Relaxed structures: ZrTiNbN3

Shear strain was applied to ZrTiNbN3 between [11-20] and [0001]. The strain is the decrease of the right angle between them, in hundredths of a radian. Only the atoms relaxed in the strained cells.

ZrTiNbN3 (P3m1), +1.8% shear strain between [11-20] and [0001], relaxed in PBEsol:
6
Lattice="1.5486 0.0139 2.6823 1.5486 0.0139 -2.6823 0.0684 7.5983 0" pbc="T T T"
Zr 1.57 2.574 -0.894
N 1.608 6.268 -0.894
N 3.129 3.945 0
Nb 0.069 7.537 0
N 1.56 1.227 0.894
Ti 1.596 5.127 0.894

ZrTiNbN3 (P3m1), +3.6% shear strain between [11-20] and [0001], relaxed in PBEsol:
6
Lattice="1.5486 0.0279 2.6823 1.5486 0.0279 -2.6823 0.1368 7.5983 0" pbc="T T T"
Zr 1.591 2.588 -0.894
N 1.667 6.282 -0.894
N 3.161 3.973 0
Nb 0.137 7.537 0
N 1.571 1.24 0.894
Ti 1.644 5.14 0.895

ZrTiNbN3 (P3m1), +5.4% shear strain between [11-20] and [0001], relaxed in PBEsol:
6
Lattice="1.5486 0.0418 2.6823 1.5486 0.0418 -2.6823 0.2052 7.5983 0" pbc="T T T"
Zr 1.612 2.603 -0.895
N 1.726 6.297 -0.894
N 3.192 4 0.001
Nb 0.206 7.537 -0.001
N 1.582 1.254 0.893
Ti 1.692 5.154 0.896
